Relaxed structures: RbNa2Cu3P2

One point defect at a time was put into RbNa2Cu3P2: Na vacancy; P vacancy; P interstitial. The perfect cell has 32 atoms. Its lattice was held, and the atoms relaxed.

RbNa2Cu3P2 (R-3m), relaxed in r2SCAN:
{"group": "R-3m", "cell": {"a": 5.317, "c": 19.882}, "sites": [["Cu", "9d", 0, 0.5, 0.5], ["Na", "6c", 0, 0, 0.4126], ["P", "6c", 0, 0, 0.2488], ["Rb", "3a", 0, 0, 0]]}

A neutral Na vacancy in RbNa2Cu3P2 (R-3m), 32-atom cell, relaxed in r2SCAN:
{"group": "R3m", "cell": {"a": 10.634, "c": 19.882}, "sites": [["Cu", "9b", 0.0837, 0.1673, 0.1669], ["Cu", "9b", 0.1634, 0.0817, 0.834], ["Cu", "18c", 0.0022, 0.2516, 0.4998], ["Na", "3a", 0, 0, 0.4149], ["Na", "9b", 0.0007, 0.5003, 0.4137], ["Na", "9b", 0.167, 0.334, 0.9233], ["P", "3a", 0, 0, 0.2487], ["P", "3a", 0, 0, 0.7512], ["P", "9b", 0.1674, 0.3348, 0.085], ["P", "9b", 0.1695, 0.3389, 0.5816], ["Rb", "3a", 0, 0, 0.0009], ["Rb", "9b", 0.1773, 0.3546, 0.3283]]}

A neutral Na vacancy in RbNa2Cu3P2 (R-3m), 32-atom cell, relaxed in PBEsol:
{"group": "R3m", "cell": {"a": 10.574, "c": 19.634}, "sites": [["Cu", "9b", 0.0836, 0.1672, 0.1669], ["Cu", "9b", 0.1638, 0.0819, 0.8342], ["Cu", "18c", 0.0018, 0.2512, 0.4997], ["Na", "3a", 0, 0, 0.4154], ["Na", "9b", 0.0005, 0.5003, 0.4138], ["Na", "9b", 0.167, 0.3341, 0.9228], ["P", "3a", 0, 0, 0.2499], ["P", "3a", 0, 0, 0.7503], ["P", "9b", 0.1672, 0.3345, 0.0838], ["P", "9b", 0.1688, 0.3376, 0.5827], ["Rb", "3a", 0, 0, 0.0006], ["Rb", "9b", 0.1772, 0.3544, 0.3284]]}

A neutral P vacancy in RbNa2Cu3P2 (R-3m), 32-atom cell, relaxed in r2SCAN:
{"group": "R3m", "cell": {"a": 10.634, "c": 19.882}, "sites": [["Cu", "9b", 0.0837, 0.1673, 0.6677], ["Cu", "9b", 0.1518, 0.0759, 0.3396], ["Cu", "18c", 0.0013, 0.2539, 0.9979], ["Na", "3a", 0, 0, 0.0683], ["Na", "3a", 0, 0, 0.9059], ["Na", "9b", 0.0002, 0.5001, 0.0888], ["Na", "9b", 0.1699, 0.3398, 0.2512], ["P", "3a", 0, 0, 0.7497], ["P", "9b", 0.0017, 0.5008, 0.2503], ["P", "9b", 0.0038, 0.5019, 0.7473], ["Rb", "3a", 0, 0, 0.5012], ["Rb", "9b", 0.1704, 0.3408, 0.834]]}

A neutral P vacancy in RbNa2Cu3P2 (R-3m), 32-atom cell, relaxed in PBEsol:
{"group": "R3m", "cell": {"a": 10.574, "c": 19.634}, "sites": [["Cu", "9b", 0.0836, 0.1672, 0.6674], ["Cu", "9b", 0.1524, 0.0762, 0.3396], ["Cu", "18c", 0.0012, 0.2534, 0.998], ["Na", "3a", 0, 0, 0.0702], ["Na", "3a", 0, 0, 0.9072], ["Na", "9b", 0.1667, 0.3335, 0.4218], ["Na", "9b", 0.1688, 0.3377, 0.2507], ["P", "3a", 0, 0, 0.7504], ["P", "9b", 0.0015, 0.5007, 0.2492], ["P", "9b", 0.0035, 0.5017, 0.7485], ["Rb", "3a", 0, 0, 0.5015], ["Rb", "9b", 0.1694, 0.3387, 0.8337]]}

A neutral P interstitial in RbNa2Cu3P2 (R-3m), 32-atom cell, relaxed in r2SCAN:
33
Lattice="5.3168 3.0697 -6.6275 0 -6.1394 -6.6275 -5.3168 3.0697 -6.6275" pbc="T T T"
Cu -0.051 -1.467 -16.685
Cu -1.091 0.953 -16.533
Na -2.578 -1.655 -14.974
Na 2.739 -1.482 -14.983
P 0.223 0.005 -14.964
Na 0.122 3.138 -14.846
Rb -2.578 1.178 -13.529
Rb 0.186 -3.024 -13.238
Rb 5.292 -3.024 -13.238
P -2.578 -1.514 -11.665
Na 0.047 0.082 -11.698
P 2.739 -1.31 -11.58
P 0.101 3.053 -11.648
P 2.739 -3.437 -10.936
Cu 0.212 -4.537 -10.057
Cu -3.858 -2.24 -9.981
Cu -1.298 -2.24 -9.981
Cu -2.578 0.039 -10.029
Cu -3.918 2.299 -10.009
Cu -1.238 2.299 -10.009
Cu 1.397 2.344 -9.998
Cu 1.253 -2.117 -9.906
Cu 2.739 0.087 -9.88
P -2.578 1.553 -8.373
P -0.062 -3.065 -8.336
P 2.739 1.669 -8.343
Na 0.04 0.068 -8.219
Rb -2.578 -1.48 -6.654
Na 2.739 0.63 -5.74
Na 0.114 -2.987 -5.07
Na -2.578 1.575 -5.135
P 0.06 -0.017 -5.021
Cu -1.236 -0.725 -3.37

A neutral P interstitial in RbNa2Cu3P2 (R-3m), 32-atom cell, relaxed in PBEsol:
33
Lattice="5.2868 3.0523 -6.5446 0 -6.1046 -6.5446 -5.2868 3.0523 -6.5446" pbc="T T T"
Cu -0.109 -1.438 -16.492
Cu -1.096 0.966 -16.316
Na 2.723 -1.468 -14.809
P 0.213 0.002 -14.756
Na -2.563 -1.676 -14.723
Na 0.115 3.125 -14.662
Rb -2.563 1.151 -13.358
Rb 0.196 -3.007 -13.073
Rb 5.251 -3.007 -13.073
P -2.563 -1.517 -11.537
P 2.723 -1.326 -11.46
Na 0.048 0.082 -11.547
P 0.091 3.049 -11.527
P 2.723 -3.456 -10.763
Cu 0.269 -4.49 -9.947
Cu -3.84 -2.236 -9.855
Cu -1.286 -2.236 -9.855
Cu -2.563 0.03 -9.905
Cu -3.889 2.29 -9.886
Cu -1.238 2.29 -9.886
Cu 1.382 2.344 -9.883
Cu 1.256 -2.086 -9.772
Cu 2.723 0.09 -9.768
P -2.563 1.533 -8.251
P -0.053 -3.051 -8.211
P 2.723 1.678 -8.239
Na 0.045 0.073 -8.117
Rb -2.563 -1.478 -6.568
Na 2.723 0.621 -5.687
Na -2.563 1.565 -5.069
Na 0.112 -2.97 -5.003
P 0.069 -0.003 -4.982
Cu -1.222 -0.708 -3.339
